Relaxed structures: B7P2As3Sb2

Biaxial strain was applied to B7P2As3Sb2 in the (11-20) plane. Positive strain is tensile. Indices refer to the conventional cell of the ordered crystal (R3m). The atoms and the rest of the lattice relaxed, so that the only stress is the imposed one.

B7P2As3Sb2 (R3m), relaxed in CAM-B3LYP:
{"group": "R3m", "cell": {"a": 3.427, "c": 58.881}, "sites": [["As", "3a", 0, 0, 0.2887], ["As", "3a", 0, 0, 0.4262], ["As", "3a", 0, 0, 0.7128], ["B", "3a", 0, 0, 0.0344], ["B", "3a", 0, 0, 0.1807], ["B", "3a", 0, 0, 0.324], ["B", "3a", 0, 0, 0.461], ["B", "3a", 0, 0, 0.6105], ["B", "3a", 0, 0, 0.7479], ["B", "3a", 0, 0, 0.8907], ["P", "3a", 0, 0, 0.0012], ["P", "3a", 0, 0, 0.8579], ["Sb", "3a", 0, 0, 0.142], ["Sb", "3a", 0, 0, 0.5719]]}

B7P2As3Sb2 (R3m), relaxed in HSE06:
{"group": "R3m", "cell": {"a": 3.421, "c": 58.803}, "sites": [["As", "3a", 0, 0, 0.2872], ["As", "3a", 0, 0, 0.5739], ["As", "3a", 0, 0, 0.7113], ["B", "3a", 0, 0, 0.1094], ["B", "3a", 0, 0, 0.2521], ["B", "3a", 0, 0, 0.3894], ["B", "3a", 0, 0, 0.5392], ["B", "3a", 0, 0, 0.6759], ["B", "3a", 0, 0, 0.8191], ["B", "3a", 0, 0, 0.9656], ["P", "3a", 0, 0, 0.1422], ["P", "3a", 0, 0, 0.9988], ["Sb", "3a", 0, 0, 0.428], ["Sb", "3a", 0, 0, 0.8579]]}

B7P2As3Sb2 (R3m), +1.2% biaxial strain in the (11-20) plane, relaxed in r2SCAN:
{"group": "Cm", "cell": {"a": 6.018, "b": 3.422, "c": 19.998, "beta": 95.76}, "sites": [["As", "2a", 0.2131, 0.5, 0.1385], ["As", "2a", 0.2891, 0, 0.8664], ["As", "2a", 0.4264, 0, 0.2784], ["B", "2a", 0.034, 0, 0.103], ["B", "2a", 0.1103, 0.5, 0.8318], ["B", "2a", 0.1809, 0, 0.5425], ["B", "2a", 0.2475, 0.5, 0.2435], ["B", "2a", 0.3241, 0, 0.9723], ["B", "2a", 0.3898, 0.5, 0.6717], ["B", "2a", 0.4601, 0, 0.3823], ["P", "2a", 0.0012, 0, 0.0038], ["P", "2a", 0.3578, 0.5, 0.5738], ["Sb", "2a", 0.0728, 0.5, 0.716], ["Sb", "2a", 0.1429, 0, 0.426]]}

B7P2As3Sb2 (R3m), +1.2% biaxial strain in the (11-20) plane, relaxed in PBEsol:
{"group": "Cm", "cell": {"a": 5.991, "b": 3.406, "c": 19.921, "beta": 95.75}, "sites": [["As", "2a", 0.0734, 0.5, 0.7217], ["As", "2a", 0.2109, 0.5, 0.1335], ["As", "2a", 0.2869, 0, 0.8617], ["B", "2a", 0.04, 0.5, 0.6179], ["B", "2a", 0.1103, 0, 0.3285], ["B", "2a", 0.176, 0.5, 0.0276], ["B", "2a", 0.2525, 0, 0.7566], ["B", "2a", 0.3192, 0.5, 0.4573], ["B", "2a", 0.3898, 0, 0.1681], ["B", "2a", 0.4661, 0.5, 0.8971], ["P", "2a", 0.1422, 0, 0.4264], ["P", "2a", 0.4988, 0.5, 0.9963], ["Sb", "2a", 0.3568, 0.5, 0.5736], ["Sb", "2a", 0.427, 0, 0.2838]]}

B7P2As3Sb2 (R3m), +1.2% biaxial strain in the (11-20) plane, relaxed in CAM-B3LYP:
{"group": "Cm", "cell": {"a": 6.007, "b": 3.417, "c": 19.963, "beta": 95.76}, "sites": [["As", "2a", 0.213, 0.5, 0.1385], ["As", "2a", 0.2891, 0, 0.8661], ["As", "2a", 0.4265, 0, 0.2787], ["B", "2a", 0.034, 0, 0.1031], ["B", "2a", 0.1103, 0.5, 0.8314], ["B", "2a", 0.1808, 0, 0.5422], ["B", "2a", 0.2476, 0.5, 0.2437], ["B", "2a", 0.324, 0, 0.972], ["B", "2a", 0.39, 0.5, 0.6721], ["B", "2a", 0.4603, 0, 0.3829], ["P", "2a", 0.0012, 0, 0.0037], ["P", "2a", 0.3578, 0.5, 0.5738], ["Sb", "2a", 0.0727, 0.5, 0.7157], ["Sb", "2a", 0.1428, 0, 0.426]]}

B7P2As3Sb2 (R3m), +1.2% biaxial strain in the (11-20) plane, relaxed in HSE06:
{"group": "Cm", "cell": {"a": 5.997, "b": 3.41, "c": 19.937, "beta": 95.75}, "sites": [["As", "2a", 0.0735, 0.5, 0.7215], ["As", "2a", 0.2109, 0.5, 0.1337], ["As", "2a", 0.2869, 0, 0.8616], ["B", "2a", 0.0399, 0.5, 0.6176], ["B", "2a", 0.1102, 0, 0.3282], ["B", "2a", 0.176, 0.5, 0.0278], ["B", "2a", 0.2525, 0, 0.7564], ["B", "2a", 0.3192, 0.5, 0.4575], ["B", "2a", 0.3898, 0, 0.1684], ["B", "2a", 0.466, 0.5, 0.897], ["P", "2a", 0.1422, 0, 0.4263], ["P", "2a", 0.4988, 0.5, 0.9963], ["Sb", "2a", 0.357, 0.5, 0.5738], ["Sb", "2a", 0.4272, 0, 0.284]]}

B7P2As3Sb2 (R3m), +2.4% biaxial strain in the (11-20) plane, relaxed in r2SCAN:
{"group": "Cm", "cell": {"a": 6.089, "b": 3.413, "c": 20.235, "beta": 95.76}, "sites": [["As", "2a", 0.0735, 0.5, 0.7215], ["As", "2a", 0.2105, 0.5, 0.1335], ["As", "2a", 0.2869, 0, 0.8615], ["B", "2a", 0.0406, 0.5, 0.6178], ["B", "2a", 0.111, 0, 0.3285], ["B", "2a", 0.1756, 0.5, 0.0277], ["B", "2a", 0.2528, 0, 0.7565], ["B", "2a", 0.3189, 0.5, 0.4575], ["B", "2a", 0.3897, 0, 0.1682], ["B", "2a", 0.4663, 0.5, 0.8971], ["P", "2a", 0.1424, 0, 0.426], ["P", "2a", 0.4989, 0.5, 0.996], ["Sb", "2a", 0.3564, 0.5, 0.5741], ["Sb", "2a", 0.4266, 0, 0.2842]]}

B7P2As3Sb2 (R3m), +2.4% biaxial strain in the (11-20) plane, relaxed in PBEsol:
{"group": "Cm", "cell": {"a": 6.062, "b": 3.395, "c": 20.157, "beta": 95.75}, "sites": [["As", "2a", 0.2133, 0.5, 0.1384], ["As", "2a", 0.2895, 0, 0.8666], ["As", "2a", 0.4268, 0, 0.2784], ["B", "2a", 0.0335, 0, 0.1028], ["B", "2a", 0.11, 0.5, 0.8318], ["B", "2a", 0.1809, 0, 0.5427], ["B", "2a", 0.2472, 0.5, 0.2434], ["B", "2a", 0.3241, 0, 0.9724], ["B", "2a", 0.3889, 0.5, 0.6714], ["B", "2a", 0.4594, 0, 0.3821], ["P", "2a", 0.0011, 0, 0.0039], ["P", "2a", 0.3577, 0.5, 0.5738], ["Sb", "2a", 0.0737, 0.5, 0.7161], ["Sb", "2a", 0.144, 0, 0.4263]]}

B7P2As3Sb2 (R3m), +2.4% biaxial strain in the (11-20) plane, relaxed in CAM-B3LYP:
{"group": "Cm", "cell": {"a": 6.078, "b": 3.408, "c": 20.2, "beta": 95.76}, "sites": [["As", "2a", 0.0735, 0.5, 0.7212], ["As", "2a", 0.2105, 0.5, 0.1338], ["As", "2a", 0.2869, 0, 0.8614], ["B", "2a", 0.0404, 0.5, 0.6172], ["B", "2a", 0.1107, 0, 0.328], ["B", "2a", 0.1757, 0.5, 0.0281], ["B", "2a", 0.2528, 0, 0.7563], ["B", "2a", 0.319, 0.5, 0.4578], ["B", "2a", 0.3897, 0, 0.1687], ["B", "2a", 0.4663, 0.5, 0.897], ["P", "2a", 0.1423, 0, 0.426], ["P", "2a", 0.4989, 0.5, 0.9961], ["Sb", "2a", 0.3566, 0.5, 0.5741], ["Sb", "2a", 0.4267, 0, 0.2844]]}

B7P2As3Sb2 (R3m), +2.4% biaxial strain in the (11-20) plane, relaxed in HSE06:
{"group": "Cm", "cell": {"a": 6.068, "b": 3.401, "c": 20.173, "beta": 95.75}, "sites": [["As", "2a", 0.0733, 0.5, 0.7214], ["As", "2a", 0.2105, 0.5, 0.1336], ["As", "2a", 0.2868, 0, 0.8615], ["B", "2a", 0.0406, 0.5, 0.6176], ["B", "2a", 0.1109, 0, 0.3283], ["B", "2a", 0.1758, 0.5, 0.0278], ["B", "2a", 0.2528, 0, 0.7565], ["B", "2a", 0.3191, 0.5, 0.4575], ["B", "2a", 0.3899, 0, 0.1684], ["B", "2a", 0.4664, 0.5, 0.8971], ["P", "2a", 0.1423, 0, 0.4261], ["P", "2a", 0.4989, 0.5, 0.9961], ["Sb", "2a", 0.3563, 0.5, 0.5739], ["Sb", "2a", 0.4265, 0, 0.2841]]}

B7P2As3Sb2 (R3m), +3.6% biaxial strain in the (11-20) plane, relaxed in r2SCAN:
{"group": "Cm", "cell": {"a": 6.16, "b": 3.405, "c": 20.472, "beta": 95.76}, "sites": [["As", "2a", 0.213, 0.5, 0.1386], ["As", "2a", 0.29, 0, 0.8666], ["As", "2a", 0.4264, 0, 0.2786], ["B", "2a", 0.0334, 0, 0.1028], ["B", "2a", 0.1106, 0.5, 0.8318], ["B", "2a", 0.1816, 0, 0.5426], ["B", "2a", 0.2469, 0.5, 0.2434], ["B", "2a", 0.3249, 0, 0.9723], ["B", "2a", 0.3883, 0.5, 0.6714], ["B", "2a", 0.4587, 0, 0.3821], ["P", "2a", 0.0009, 0, 0.0042], ["P", "2a", 0.3574, 0.5, 0.5741], ["Sb", "2a", 0.0739, 0.5, 0.7157], ["Sb", "2a", 0.1442, 0, 0.4257]]}

B7P2As3Sb2 (R3m), +3.6% biaxial strain in the (11-20) plane, relaxed in PBEsol:
{"group": "Cm", "cell": {"a": 6.133, "b": 3.385, "c": 20.393, "beta": 95.75}, "sites": [["As", "2a", 0.2133, 0.5, 0.1384], ["As", "2a", 0.29, 0, 0.8667], ["As", "2a", 0.4268, 0, 0.2785], ["B", "2a", 0.0332, 0, 0.1027], ["B", "2a", 0.1101, 0.5, 0.8318], ["B", "2a", 0.1812, 0, 0.5427], ["B", "2a", 0.2468, 0.5, 0.2433], ["B", "2a", 0.3244, 0, 0.9724], ["B", "2a", 0.3881, 0.5, 0.6713], ["B", "2a", 0.4586, 0, 0.3819], ["P", "2a", 0.001, 0, 0.0041], ["P", "2a", 0.3576, 0.5, 0.574], ["Sb", "2a", 0.0743, 0.5, 0.716], ["Sb", "2a", 0.1447, 0, 0.4262]]}

B7P2As3Sb2 (R3m), +3.6% biaxial strain in the (11-20) plane, relaxed in CAM-B3LYP:
{"group": "Cm", "cell": {"a": 6.15, "b": 3.401, "c": 20.437, "beta": 95.76}, "sites": [["As", "2a", 0.213, 0.5, 0.1387], ["As", "2a", 0.2899, 0, 0.8662], ["As", "2a", 0.4264, 0, 0.2789], ["B", "2a", 0.0334, 0, 0.103], ["B", "2a", 0.1105, 0.5, 0.8313], ["B", "2a", 0.1814, 0, 0.5422], ["B", "2a", 0.2469, 0.5, 0.2437], ["B", "2a", 0.3247, 0, 0.9719], ["B", "2a", 0.3887, 0.5, 0.672], ["B", "2a", 0.4589, 0, 0.3828], ["P", "2a", 0.001, 0, 0.0041], ["P", "2a", 0.3576, 0.5, 0.5742], ["Sb", "2a", 0.0738, 0.5, 0.7155], ["Sb", "2a", 0.1439, 0, 0.4258]]}

B7P2As3Sb2 (R3m), +3.6% biaxial strain in the (11-20) plane, relaxed in HSE06:
{"group": "Cm", "cell": {"a": 6.139, "b": 3.393, "c": 20.409, "beta": 95.75}, "sites": [["As", "2a", 0.0734, 0.5, 0.7213], ["As", "2a", 0.21, 0.5, 0.1336], ["As", "2a", 0.2868, 0, 0.8614], ["B", "2a", 0.0412, 0.5, 0.6177], ["B", "2a", 0.1116, 0, 0.3284], ["B", "2a", 0.1755, 0.5, 0.0278], ["B", "2a", 0.2532, 0, 0.7565], ["B", "2a", 0.3187, 0.5, 0.4575], ["B", "2a", 0.3898, 0, 0.1684], ["B", "2a", 0.4667, 0.5, 0.8972], ["P", "2a", 0.1424, 0, 0.4259], ["P", "2a", 0.499, 0.5, 0.9959], ["Sb", "2a", 0.3557, 0.5, 0.574], ["Sb", "2a", 0.426, 0, 0.2843]]}

B7P2As3Sb2 (R3m), +3.6% biaxial strain in the (11-20) plane, other dimensions held, relaxed in r2SCAN:
{"group": "Cm", "cell": {"a": 6.16, "b": 3.433, "c": 20.472, "beta": 95.76}, "sites": [["As", "2a", 0.2129, 0.5, 0.1386], ["As", "2a", 0.2898, 0, 0.8665], ["As", "2a", 0.4263, 0, 0.2786], ["B", "2a", 0.0336, 0, 0.1029], ["B", "2a", 0.1107, 0.5, 0.8318], ["B", "2a", 0.1815, 0, 0.5425], ["B", "2a", 0.2471, 0.5, 0.2435], ["B", "2a", 0.3248, 0, 0.9723], ["B", "2a", 0.3887, 0.5, 0.6716], ["B", "2a", 0.4591, 0, 0.3823], ["P", "2a", 0.0009, 0, 0.0042], ["P", "2a", 0.3575, 0.5, 0.5741], ["Sb", "2a", 0.0734, 0.5, 0.7156], ["Sb", "2a", 0.1437, 0, 0.4256]]}

B7P2As3Sb2 (R3m), +3.6% biaxial strain in the (11-20) plane, other dimensions held, relaxed in PBEsol:
{"group": "Cm", "cell": {"a": 6.133, "b": 3.418, "c": 20.393, "beta": 95.75}, "sites": [["As", "2a", 0.0734, 0.5, 0.7215], ["As", "2a", 0.2103, 0.5, 0.1334], ["As", "2a", 0.2869, 0, 0.8616], ["B", "2a", 0.0408, 0.5, 0.6178], ["B", "2a", 0.1113, 0, 0.3286], ["B", "2a", 0.1755, 0.5, 0.0276], ["B", "2a", 0.253, 0, 0.7566], ["B", "2a", 0.3188, 0.5, 0.4573], ["B", "2a", 0.3897, 0, 0.1682], ["B", "2a", 0.4666, 0.5, 0.8972], ["P", "2a", 0.1424, 0, 0.426], ["P", "2a", 0.499, 0.5, 0.9959], ["Sb", "2a", 0.356, 0.5, 0.574], ["Sb", "2a", 0.4263, 0, 0.2842]]}

B7P2As3Sb2 (R3m), +3.6% biaxial strain in the (11-20) plane, other dimensions held, relaxed in CAM-B3LYP:
{"group": "Cm", "cell": {"a": 6.15, "b": 3.427, "c": 20.437, "beta": 95.76}, "sites": [["As", "2a", 0.0737, 0.5, 0.7212], ["As", "2a", 0.2103, 0.5, 0.1338], ["As", "2a", 0.2871, 0, 0.8614], ["B", "2a", 0.0407, 0.5, 0.6171], ["B", "2a", 0.1109, 0, 0.3279], ["B", "2a", 0.1754, 0.5, 0.0281], ["B", "2a", 0.2529, 0, 0.7563], ["B", "2a", 0.3187, 0.5, 0.4578], ["B", "2a", 0.3895, 0, 0.1687], ["B", "2a", 0.4664, 0.5, 0.897], ["P", "2a", 0.1424, 0, 0.4258], ["P", "2a", 0.499, 0.5, 0.9959], ["Sb", "2a", 0.3565, 0.5, 0.5743], ["Sb", "2a", 0.4266, 0, 0.2846]]}

B7P2As3Sb2 (R3m), +3.6% biaxial strain in the (11-20) plane, other dimensions held, relaxed in HSE06:
{"group": "Cm", "cell": {"a": 6.139, "b": 3.421, "c": 20.409, "beta": 95.75}, "sites": [["As", "2a", 0.0735, 0.5, 0.7213], ["As", "2a", 0.2103, 0.5, 0.1336], ["As", "2a", 0.2869, 0, 0.8615], ["B", "2a", 0.0408, 0.5, 0.6176], ["B", "2a", 0.1112, 0, 0.3283], ["B", "2a", 0.1755, 0.5, 0.0278], ["B", "2a", 0.253, 0, 0.7565], ["B", "2a", 0.3188, 0.5, 0.4575], ["B", "2a", 0.3897, 0, 0.1684], ["B", "2a", 0.4665, 0.5, 0.8971], ["P", "2a", 0.1423, 0, 0.4259], ["P", "2a", 0.4989, 0.5, 0.9959], ["Sb", "2a", 0.3562, 0.5, 0.5741], ["Sb", "2a", 0.4264, 0, 0.2844]]}
